Relaxed structures: TiFeP

Films of TiFeP with (001) faces were cut to different thicknesses. Each has the bulk's composition, and bare surfaces. The in-plane lattice was held at the bulk's, and all atoms relaxed.

TiFeP (Pnma), relaxed in PBEsol:
{"group": "Pnma", "cell": {"a": 5.929, "b": 3.581, "c": 6.72}, "sites": [["Fe", "4c", 0.1487, 0.25, 0.4392], ["P", "4c", 0.2241, 0.75, 0.6208], ["Ti", "4c", 0.0204, 0.25, 0.818]]}

TiFeP (Pnma), relaxed in r2SCAN:
{"group": "Pnma", "cell": {"a": 5.973, "b": 3.602, "c": 6.726}, "sites": [["Fe", "4c", 0.1477, 0.25, 0.4382], ["P", "4c", 0.2237, 0.75, 0.6193], ["Ti", "4c", 0.0188, 0.25, 0.8164]]}

The (001) surface of TiFeP (Pnma), 6.7 Å film, spin-polarized, relaxed in PBEsol:
12
Lattice="5.9295 0 0 0 3.5806 0 0 0 18.8055" pbc="T T F"
Ti 0.141 0.895 6.632
P 4.308 2.685 6.816
Fe 2.095 2.685 7.353
Fe 3.824 0.895 8.052
P 1.621 0.895 8.61
Ti 5.799 2.685 8.894
Ti 2.834 2.685 9.911
P 4.586 0.895 10.196
Fe 0.859 0.895 10.753
Fe 5.06 2.685 11.453
P 1.343 2.685 11.99
Ti 3.106 0.895 12.173

The (001) surface of TiFeP (Pnma), 6.7 Å film, spin-polarized, relaxed in r2SCAN (doubtful):
12
Lattice="5.9737 0 0 0 3.6014 0 0 0 18.8055" pbc="T T F"
Ti 0.204 0.9 6.498
P 4.45 2.701 6.576
Fe 2.17 2.701 7.212
Fe 3.802 0.9 7.941
P 1.546 0.9 8.618
Ti 5.749 2.701 8.826
Ti 2.762 2.701 9.98
P 4.533 0.9 10.188
Fe 0.815 0.9 10.865
Fe 5.156 2.701 11.594
P 1.463 2.701 12.23
Ti 3.191 0.9 12.307

The (001) surface of TiFeP (Pnma), 10.1 Å film, spin-polarized, relaxed in PBEsol:
18
Lattice="5.9295 0 0 0 3.5806 0 0 0 22.1655" pbc="T T F"
Ti 0.183 0.895 6.608
P 4.367 2.685 6.819
Fe 2.146 2.685 7.343
Fe 3.861 0.895 8.045
P 1.649 0.895 8.587
Ti 5.826 2.685 8.929
Ti 2.85 2.685 9.91
P 4.598 0.895 10.25
Fe 0.872 0.895 10.683
Fe 5.057 2.685 11.482
P 1.332 2.685 11.916
Ti 3.08 0.895 12.255
Ti 0.103 0.895 13.236
P 4.28 2.685 13.578
Fe 2.069 2.685 14.121
Fe 3.784 0.895 14.823
P 1.562 0.895 15.346
Ti 5.746 2.685 15.558

The (001) surface of TiFeP (Pnma), 10.1 Å film, spin-polarized, relaxed in r2SCAN (doubtful):
18
Lattice="5.9737 0 0 0 3.6014 0 0 0 22.1655" pbc="T T F"
Ti 0.237 0.9 6.485
P 4.492 2.701 6.587
Fe 2.239 2.701 7.2
Fe 3.874 0.9 7.959
P 1.59 0.9 8.561
Ti 5.825 2.701 8.835
Ti 2.845 2.701 9.888
P 4.603 0.9 10.237
Fe 0.851 0.9 10.683
Fe 5.122 2.701 11.482
P 1.371 2.701 11.928
Ti 3.128 0.9 12.278
Ti 0.149 0.9 13.33
P 4.383 2.701 13.604
Fe 2.1 2.701 14.207
Fe 3.734 0.9 14.965
P 1.481 0.9 15.578
Ti 5.737 2.701 15.68

The (001) surface of TiFeP (Pnma), 13.4 Å film, spin-polarized, relaxed in PBEsol:
24
Lattice="5.9295 0 0 0 3.5806 0 0 0 25.5254" pbc="T T F"
Ti 0.162 0.895 6.607
P 4.347 2.685 6.821
Fe 2.124 2.685 7.342
Fe 3.843 0.895 8.048
P 1.63 0.895 8.585
Ti 5.803 2.685 8.928
Ti 2.83 2.685 9.899
P 4.579 0.895 10.26
Fe 0.86 0.895 10.679
Fe 5.031 2.685 11.48
P 1.306 2.685 11.91
Ti 3.061 0.895 12.286
Ti 0.096 0.895 13.239
P 4.271 2.685 13.616
Fe 2.066 2.685 14.045
Fe 3.825 0.895 14.846
P 1.614 0.895 15.266
Ti 5.794 2.685 15.626
Ti 2.839 2.685 16.598
P 4.594 0.895 16.941
Fe 0.878 0.895 17.478
Fe 5.089 2.685 18.183
P 1.382 2.685 18.705
Ti 3.127 0.895 18.918

The (001) surface of TiFeP (Pnma), 13.4 Å film, spin-polarized, relaxed in r2SCAN (doubtful):
24
Lattice="5.9737 0 0 0 3.6014 0 0 0 25.5254" pbc="T T F"
Ti 0.215 0.9 6.468
P 4.477 2.701 6.57
Fe 2.22 2.701 7.183
Fe 3.857 0.9 7.942
P 1.571 0.9 8.542
Ti 5.802 2.701 8.829
Ti 2.823 2.701 9.87
P 4.582 0.9 10.246
Fe 0.833 0.9 10.647
Fe 5.067 2.701 11.462
P 1.32 2.701 11.908
Ti 3.075 0.9 12.291
Ti 0.088 0.9 13.235
P 4.307 2.701 13.618
Fe 2.08 2.701 14.064
Fe 3.82 0.9 14.878
P 1.595 0.9 15.279
Ti 5.81 2.701 15.655
Ti 2.815 2.701 16.696
P 4.558 0.9 16.983
Fe 0.87 0.9 17.584
Fe 5.207 2.701 18.343
P 1.49 2.701 18.955
Ti 3.202 0.9 19.057
